Relaxed structures: Ba3HfZr2O9

In Ba3HfZr2O9, one Ba atom in 6 (site 1 of 2) was replaced by K, Sr or Pb. All runs used one cell of 30 atoms, in which the atoms and the lattice relaxed.

K substituting for Ba (site 1 of 2) in Ba3HfZr2O9 (P4/mmm), 1 in 6, spin-polarized, relaxed in PBE (VASP):
{"group": "I4/mmm", "cell": {"a": 5.966, "c": 25.363}, "sites": [["Ba", "2a", 0, 0, 0], ["Ba", "4e", 0, 0, 0.1665], ["Ba", "4e", 0, 0, 0.3345], ["Hf", "4d", 0, 0.5, 0.25], ["K", "2b", 0, 0, 0.5], ["O", "4c", 0, 0.5, 0], ["O", "8f", 0.25, 0.25, 0.25], ["O", "8g", 0, 0.5, 0.1677], ["O", "16m", 0.2467, 0.2467, 0.0856], ["Zr", "8g", 0, 0.5, 0.0824]]}

Sr substituting for Ba (site 1 of 2) in Ba3HfZr2O9 (P4/mmm), 1 in 6, relaxed in PBE (VASP):
30
Lattice="4.2073 -4.2039 -0.0019 4.2079 4.2046 -0.0012 -4.2123 0.0008 12.6574" pbc="T T T"
O 4.388 2.11 0.226
Zr -0.01 0.007 0.328
Zr 4.197 0.007 0.326
O 3.995 -2.095 0.386
O 6.289 -0.217 0.359
O 2.082 0.236 0.392
Ba 2.091 -2.096 2.424
O -0.078 -0.13 2.425
O 4.166 0.136 2.423
Sr 2.174 2.114 2.423
O 4.439 -2.096 4.369
O 2.089 -0.194 4.525
Zr -0.01 0.009 4.521
Zr 4.198 0.005 4.519
O 6.297 0.21 4.55
O 3.977 2.109 4.573
Ba 2.085 2.11 6.641
Ba 2.074 -2.094 6.666
O 4.177 -0.067 6.651
O -0.009 0.078 6.652
O 0.035 -2.095 8.686
O -2.127 -0.053 8.746
Hf -0.022 0.009 8.752
Hf 4.186 0.005 8.751
O 2.081 0.066 8.766
O -0.082 2.109 8.812
Ba 2.089 2.108 10.836
Ba 2.09 -2.095 10.865
O -0.042 -0.054 10.852
O 4.191 0.069 10.851

Pb substituting for Ba (site 1 of 2) in Ba3HfZr2O9 (P4/mmm), 1 in 6, relaxed in PBE (VASP):
{"group": "Fmm2", "cell": {"a": 8.442, "b": 25.324, "c": 8.443}, "sites": [["Ba", "4a", 0, 0, 0.8978], ["Ba", "8c", 0, 0.1666, 0.4027], ["Ba", "8c", 0, 0.1675, 0.9045], ["Hf", "8b", 0.25, 0.25, 0.1552], ["O", "8b", 0.25, 0.25, 0.4061], ["O", "8c", 0, 0.0819, 0.1747], ["O", "8c", 0, 0.0844, 0.6532], ["O", "8c", 0, 0.2486, 0.6564], ["O", "8d", 0.236, 0, 0.169], ["O", "16e", 0.2359, 0.0851, 0.9082], ["O", "16e", 0.2452, 0.1673, 0.1572], ["Pb", "4a", 0, 0, 0.3528], ["Zr", "16e", 0.2473, 0.0837, 0.6519]]}
